Relaxed structures: RuNi8

Films of RuNi8 were cut with (100), (110) or (101) faces. Each has the bulk's composition, and bare surfaces. Indices refer to the conventional cell of the ordered crystal (I4/mmm). On the cubic axes of the simpler crystal in which Ni and Ru aren't told apart, (100) is of the type {110}, (110) is of the type {100} and (101) is of the type {311}. The in-plane lattice was held at the bulk's, and all atoms relaxed.

The (100) surface of RuNi8 (I4/mmm), 11.2 Å film, spin-polarized, relaxed in r2SCAN:
27
Lattice="7.475 0 0 0 3.54 0 0 0 22.9326" pbc="T T F"
Ni 0 0 6.609
Ni 2.444 0 6.567
Ni 5.031 0 6.567
Ru 3.737 1.77 7.642
Ni 1.216 1.77 7.733
Ni 6.259 1.77 7.733
Ni 0 0 8.989
Ni 2.486 0 8.984
Ni 4.989 0 8.984
Ni 1.267 1.77 10.219
Ni 3.737 1.77 10.229
Ni 6.208 1.77 10.219
Ru 0 0 11.466
Ni 2.516 0 11.466
Ni 4.959 0 11.466
Ni 1.267 1.77 12.714
Ni 3.737 1.77 12.704
Ni 6.208 1.77 12.714
Ni 0 0 13.943
Ni 2.486 0 13.948
Ni 4.989 0 13.948
Ni 1.216 1.77 15.199
Ni 6.259 1.77 15.199
Ru 3.737 1.77 15.291
Ni 0 0 16.324
Ni 2.444 0 16.366
Ni 5.031 0 16.366

The (100) surface of RuNi8 (I4/mmm), 11.2 Å film, spin-polarized, relaxed in PBEsol:
27
Lattice="7.438 0 0 0 3.5069 0 0 0 22.9326" pbc="T T F"
Ni 0 0 6.644
Ni 2.445 0 6.6
Ni 4.993 0 6.6
Ru 3.719 1.753 7.676
Ni 1.224 1.753 7.752
Ni 6.214 1.753 7.752
Ni 0 0 8.997
Ni 2.479 0 9.011
Ni 4.959 0 9.011
Ni 1.251 1.753 10.23
Ni 3.719 1.753 10.225
Ni 6.187 1.753 10.23
Ru 0 0 11.466
Ni 2.495 0 11.466
Ni 4.943 0 11.466
Ni 1.251 1.753 12.703
Ni 3.719 1.753 12.707
Ni 6.187 1.753 12.703
Ni 0 0 13.935
Ni 2.479 0 13.921
Ni 4.959 0 13.921
Ni 1.224 1.753 15.181
Ni 6.214 1.753 15.181
Ru 3.719 1.753 15.256
Ni 0 0 16.289
Ni 2.445 0 16.332
Ni 4.993 0 16.332

The (110) surface of RuNi8 (I4/mmm), 10.5 Å film, spin-polarized, relaxed in r2SCAN:
18
Lattice="5.5741 -0.0075 0 -1.1196 3.3583 0 0 0 21.7873" pbc="T T F"
Ni 0 0 6.498
Ni 3.294 1.098 6.564
Ni 1.161 2.253 6.564
Ru -0.56 1.679 8.196
Ni 1.684 0.562 8.267
Ni 2.77 2.789 8.267
Ni 0 0 10.026
Ni 3.338 1.113 10.029
Ni 1.117 2.238 10.029
Ni 1.677 0.559 11.758
Ni -0.56 1.679 11.762
Ni 2.778 2.792 11.758
Ni 3.33 1.11 13.52
Ni 1.124 2.241 13.52
Ru 0 0 13.592
Ni 1.72 0.574 15.223
Ni 2.734 2.777 15.223
Ni -0.56 1.679 15.289

The (110) surface of RuNi8 (I4/mmm), 10.5 Å film, spin-polarized, relaxed in PBEsol:
18
Lattice="5.544 0 0 -1.1091 3.3269 0 0 0 21.7873" pbc="T T F"
Ni 0 0 6.543
Ni 3.285 1.095 6.595
Ni 1.15 2.232 6.595
Ru -0.555 1.663 8.213
Ni 1.671 0.557 8.286
Ni 2.764 2.77 8.286
Ni 0 0 10.022
Ni 3.327 1.109 10.031
Ni 1.108 2.218 10.031
Ni 1.663 0.554 11.756
Ni -0.555 1.663 11.766
Ni 2.772 2.773 11.756
Ni 3.318 1.106 13.501
Ni 1.117 2.221 13.501
Ru 0 0 13.574
Ni 1.704 0.568 15.193
Ni -0.555 1.663 15.245
Ni 2.731 2.759 15.193

The (101) surface of RuNi8 (I4/mmm), 12.7 Å film, spin-polarized, relaxed in r2SCAN:
36
Lattice="5.5741 -0.0022 0 -0.5598 5.5459 0 0 0 24.6405" pbc="T T F"
Ni 0.543 1.234 6.579
Ni 2.278 2.979 6.622
Ni 3.841 4.88 6.579
Ru 0.562 4.531 7.375
Ni 2.787 0.859 7.55
Ni 4.438 2.685 7.55
Ni 4.996 0.52 8.601
Ni 1.101 2.352 8.622
Ni 2.784 4.213 8.622
Ni 1.658 0.165 9.624
Ni 5.016 3.877 9.624
Ni 3.359 2.002 9.672
Ni -0.012 1.667 10.725
Ru 1.667 3.532 10.74
Ni 3.355 5.389 10.725
Ni 2.226 1.318 11.767
Ni 3.925 3.197 11.767
Ni -0.014 5.052 11.783
Ni 4.472 0.995 12.857
Ni 0.533 2.849 12.873
Ni 2.232 4.729 12.873
Ni 1.103 0.658 13.916
Ru 2.791 2.515 13.9
Ni 4.47 4.38 13.916
Ni 3.36 0.336 15.017
Ni 5.016 2.167 15.017
Ni 1.099 4.045 14.969
Ni 1.674 1.834 16.019
Ni 3.357 3.695 16.019
Ni -0.538 5.526 16.039
Ni 0.02 3.362 17.091
Ni 1.671 5.187 17.091
Ru 3.896 1.516 17.265
Ni 2.18 3.068 18.019
Ni 0.617 1.167 18.061
Ni 3.915 4.813 18.061

The (101) surface of RuNi8 (I4/mmm), 12.7 Å film, spin-polarized, relaxed in PBEsol:
36
Lattice="5.544 0 0 -0.5546 5.5162 0 0 0 24.6405" pbc="T T F"
Ni 0.569 1.195 6.639
Ni 3.858 4.831 6.639
Ni 2.255 2.975 6.657
Ru 0.564 4.504 7.463
Ni 2.79 0.831 7.565
Ni 4.441 2.657 7.565
Ni 4.97 0.519 8.643
Ni 1.098 2.334 8.654
Ni 2.777 4.19 8.654
Ni 1.654 0.163 9.657
Ni 3.336 1.997 9.68
Ni 4.993 3.854 9.657
Ni -0.008 1.663 10.743
Ru 1.663 3.51 10.748
Ni 3.334 5.357 10.743
Ni 2.214 1.321 11.776
Ni 3.897 3.181 11.776
Ni -0.007 5.021 11.786
Ni 4.443 0.996 12.855
Ni 0.539 2.836 12.864
Ni 2.222 4.696 12.864
Ni 1.102 0.659 13.898
Ru 2.773 2.506 13.893
Ni 4.444 4.353 13.898
Ni 3.337 0.337 14.984
Ni 4.988 2.162 14.984
Ni 1.1 4.019 14.961
Ni 1.659 1.826 15.986
Ni 3.338 3.683 15.986
Ni -0.533 5.497 15.997
Ni -0.005 3.359 17.075
Ni 1.646 5.185 17.075
Ru 3.872 1.512 17.178
Ni 0.579 1.185 18.002
Ni 2.181 3.042 17.983
Ni 3.868 4.822 18.002
